Monoclinic Rb2CaBr4 from first principles

The starting structure is a calculated one from the Alexandria database (agm003446339).

Our DFT code relaxed the cell in HSE06, with our DFT code's soft PAW datasets, plane waves to 420 eV, Gaussian smearing of 0.02 eV. That geometry also served for r2SCAN+rVV10+SOC (our DFT code). A copy was also relaxed with r2SCAN (our DFT code) and the machine-learned potential PET-MAD-S 1.6.

Computing times, on virtual CPUs of a shared AMD EPYC server
Method | k-points | One run
HSE06 (our DFT code) | 6×6×3 | 73 s on 2 CPUs
HSE06 (VASP) | 4×4×2 | not given
r2SCAN (our DFT code) | 6×6×3 | 49 s on 1 CPU
r2SCAN+rVV10+SOC (our DFT code) | 6×6×3 | 46 s on 2 CPUs
HLE17 (VASP) | 6×6×3 | not given
HISS (our DFT code) | 3×3×2 | 48 s on 1 CPU
PET-MAD-S 1.6 | n/a | under 1 s on 1 CPU
One run is the wall time to compute the 7-atom cell from scratch, at fixed geometry with those k-points, plus any analysis of its bands, orbitals and charges, which differs between methods. Semilocal runs correct the energies, forces and stresses of HSE06 (VASP) for a coarse k-mesh, and a single run's time leaves them out.

The formation energy's elemental references include the Br2 molecule.

Monoclinic, C2/m (No. 12), with a = 14.337 Å, b = 4.404 Å, c = 9.197 Å, β = 117.6°
Ca 2a (0, 0, 0)
Br 4i (0.0545, 0, 0.342), 4i (0.6506, 0, 0.061)
Rb 4i (0.3484, 0, 0.323)

Rb has 7 Br at 3.51 to 3.62 Å; Ca has 6 Br at 2.87 to 2.95 Å.

At 0 K, PBEsol in our DFT code finds no imaginary vibration at the zone centre.

Property | Method and value
Band gap (eV) | HSE06 gives 5.33, r2SCAN gives 4.88, r2SCAN+rVV10+SOC gives 4.62
Formation energy (eV/atom) | HSE06 gives −2.085, r2SCAN gives −2.249, PET-MAD-S 1.6 gives −2.259
Volume per atom (Å³) | HSE06 gives 36.77, r2SCAN gives 35.56, PET-MAD-S 1.6 gives 35.55
Bulk modulus (GPa) | PET-MAD-S 1.6 gives 16
Harmonic-mean electron mass (m_e) | r2SCAN gives 0.375, r2SCAN+rVV10+SOC gives 0.376
Harmonic-mean hole mass (m_e) | r2SCAN gives 1.25, r2SCAN+rVV10+SOC gives 1.39
Shear modulus (GPa) | PET-MAD-S 1.6 gives 10

In HSE06 the gap is direct; the valence edge is mainly Br p; the conduction edge is mainly Br s and Rb s. Local-orbital LDA in the program CP2K disagrees on the volume per atom, giving 32.24 Å³.